Relaxed structures: VRh2Ga

In VRh2Ga, every V atom was replaced by Mn, Mo or W. Each began in the structure of VRh2Ga, and the atoms and the lattice relaxed within its symmetry.

VRh2Ga (I4/mmm), spin-polarized, relaxed in PBEsol (VASP):
{"group": "I4/mmm", "cell": {"a": 3.91, "c": 6.989}, "sites": [["Ga", "2b", 0, 0, 0.5], ["Rh", "4d", 0, 0.5, 0.25], ["V", "2a", 0, 0, 0]]}

MnRh2Ga (I4/mmm), spin-polarized, relaxed in r2SCAN (VASP):
{"group": "I4/mmm", "cell": {"a": 4.262, "c": 6.027}, "sites": [["Ga", "2b", 0, 0, 0.5], ["Mn", "2a", 0, 0, 0], ["Rh", "4d", 0, 0.5, 0.25]]}

MnRh2Ga (started in I4/mmm), spin-polarized, relaxed in PBEsol (VASP):
{"group": "Fm-3m", "cell": {"a": 5.971}, "sites": [["Ga", "4b", 0, 0, 0.5], ["Mn", "4a", 0, 0, 0], ["Rh", "8c", 0.25, 0.25, 0.25]]}

WRh2Ga (I4/mmm), relaxed in PBEsol (VASP):
{"group": "I4/mmm", "cell": {"a": 3.877, "c": 7.489}, "sites": [["Ga", "2b", 0, 0, 0.5], ["Rh", "4d", 0, 0.5, 0.25], ["W", "2a", 0, 0, 0]]}

MnRh2Ga (I4/mmm), held on the lattice of VRh2Ga, spin-polarized, relaxed in r2SCAN (VASP):
{"group": "I4/mmm", "cell": {"a": 3.974, "c": 6.9}, "sites": [["Ga", "2b", 0, 0, 0.5], ["Mn", "2a", 0, 0, 0], ["Rh", "4d", 0, 0.5, 0.25]]}

MnRh2Ga (I4/mmm), held on the lattice of VRh2Ga, spin-polarized, relaxed in PBEsol (VASP):
{"group": "I4/mmm", "cell": {"a": 3.91, "c": 6.989}, "sites": [["Ga", "2b", 0, 0, 0.5], ["Mn", "2a", 0, 0, 0], ["Rh", "4d", 0, 0.5, 0.25]]}
